Magnetic moments of Eu2Rh9B6 (P6/mmm)

The starting structure is that of Tb2Rh9B6 (P6/mmm), with Tb replaced by Eu.

Method
VASP relaxed the atoms and the lattice in PBE+U, with PBE PAW potentials (B, Rh_pv, Eu), a 520 eV cutoff, Gaussian smearing of 0.1 eV, U = 6 eV on Eu f and 6×6×3 k-points along the computed cell's own vectors. The spins are collinear and spin–orbit coupling is left out, so no moment has an orbital part. An atom's moment is the part within a sphere round it, so the atoms' moments needn't add up to the cell's. In a test, a search of spin orders like the one below ended with antiparallel spins for three in four known antiferromagnets, and with parallel ones for seven in eight ferromagnets.

Computing times, on virtual CPUs of a shared server
Method | k-points | Work | Runs | Total CPU time
PBE+U (VASP) | 6×6×3 | 1 cell of 17 atoms, relaxed | 3 | 6.2 h
A total includes any relaxation, mostly from another method's geometry, and further runs for band edges, spin states, other properties or references, whose cells and meshes can differ.

The PBE+U formation energy is against the pure elements, each relaxed by the same method, and has no fitted corrections. In a test on known compounds, such values lay typically 0.05 eV per atom from measured enthalpies, and over 0.18 in one case of ten. It doesn't show whether the crystal is stable against other compounds.

Results
Property | Method and value
Net spin moment of the 17-atom cell | PBE+U gives 13.52 μB
Formation energy | PBE+U gives −0.515 eV/atom
Volume | PBE+U gives 14.00 Å³ per atom

In PBE+U the state given has parallel spins, and no gap or one of under 0.1 eV. Its spins started with sizes of 7 μB on Eu. The crystal was first relaxed from a start with parallel spins, and one other pattern of signs was then tried at that geometry. The first state is the one given. The other had antiparallel spins that cancel, and lay 5 meV per atom of Eu above it. So small a difference leaves the true order open. The relaxation kept the symmetry of the atoms and their starting spins. Any distortions of under 0.02 Å were then averaged out.

Structure
The crystal is hexagonal (P6/mmm). Its 17-atom cell in JSON:
{"lattice_angstrom": [[5.6842, 0.0, 0.0], [-2.8421, 4.9226, 0.0], [0.0, 0.0, 8.508]], "species": ["B", "B", "B", "B", "B", "B", "Rh", "Rh", "Rh", "Rh", "Rh", "Rh", "Rh", "Rh", "Rh", "Eu", "Eu"], "fractional": [[0.3333, 0.6667, 0.0], [0.6667, 0.3333, 0.0], [0.3333, 0.6667, 0.6676], [0.6667, 0.3333, 0.6676], [0.6667, 0.3333, 0.3324], [0.3333, 0.6667, 0.3324], [0.5, 0.0, 0.8362], [0.0, 0.5, 0.8362], [0.5, 0.5, 0.8362], [0.5, 0.0, 0.1638], [0.0, 0.5, 0.1638], [0.5, 0.5, 0.1638], [0.5, 0.0, 0.5], [0.0, 0.5, 0.5], [0.5, 0.5, 0.5], [0.0, 0.0, 0.7065], [0.0, 0.0, 0.2935]]}

Spin moments in μB, in the same order of atoms:
PBE+U: 0.00 0.00 0.00 0.00 0.00 0.00 −0.04 −0.04 −0.04 −0.04 −0.04 −0.04 −0.04 −0.04 −0.04 6.62 6.62